SrScGa2 (Amm2)

SrScGa2 was built from SrCaGa2 (Amm2) by replacing Ca by Sc.

Method
The geometry is from PBEsol (our DFT code, 420 eV cutoff) under symmetry constraints.

Computing times, on virtual CPUs of a shared AMD EPYC server
Method | k-points | One run
PBEsol (our DFT code) | 9×10×10 | 45 s on 1 CPU
SCAN+rVV10 (VASP) | 9×10×10 | not given
MS2 (GPAW) | 9×10×10 | not given
HSE06 (our DFT code) | 7×8×8 | 82 s on 4 CPUs
One run is the wall time to compute the 4-atom cell from scratch, at fixed geometry with those k-points, plus any analysis of its bands, orbitals and charges, which differs between methods.

The plasma energy is the unscreened one, from the bands' slopes on the Fermi surface, which was sampled on a fine grid of its own, and not on the k-mesh. It is not the plasmon's energy, which is shifted by transitions between bands. Among metals that have been measured, Drude fits to optical data mostly come within 10% of such values for simple and noble metals. They are up to about 40% lower for transition metals and their compounds, and lower still for strongly correlated ones. The mean over directions is a root mean square. The product ρλ of resistivity and mean free path follows from the Fermi surface alone, which was sampled on a fine grid of its own, and not on the k-mesh. It assumes one mean free path λ for all electrons, and gives neither ρ nor λ by itself. The smaller it is, the less resistivity a thin film's or wire's surfaces add. As a guide to real films it is rough: among metals that have been measured, fits to resistivity against thickness match it for some, and are larger for most, at times tenfold. The mean over directions is a harmonic one.

Structure
The crystal is orthorhombic (Amm2). Its primitive cell in extended XYZ format, in Å:
4
Lattice="4.2068 0 0 0 1.8846 6.0729 0 -1.8846 6.0729" pbc="T T T"
Sc 2.103 0 8.79
Ga 0 0 3.289
Ga 2.103 0 4.869
Sr 0 0 0.109

Properties
Formation energy (eV/atom): PBEsol gives −0.405
Volume per atom (Å³): PBEsol gives 24.07
Drude plasma energy (mean over directions), in eV: PBEsol gives 3.03
Resistivity times mean free path, ρλ (mean over directions), in 10⁻¹⁶ Ω m²: PBEsol gives 19.9

It has no band gap in PBEsol. It has none in HSE06 either. The machine-learned potential MACE-MPA-0 has no result, as it relaxes the parent to another structure.

Stability
At 0 K, PBEsol finds an imaginary vibration in a supercell of 192 atoms, which may only come from too few k-points.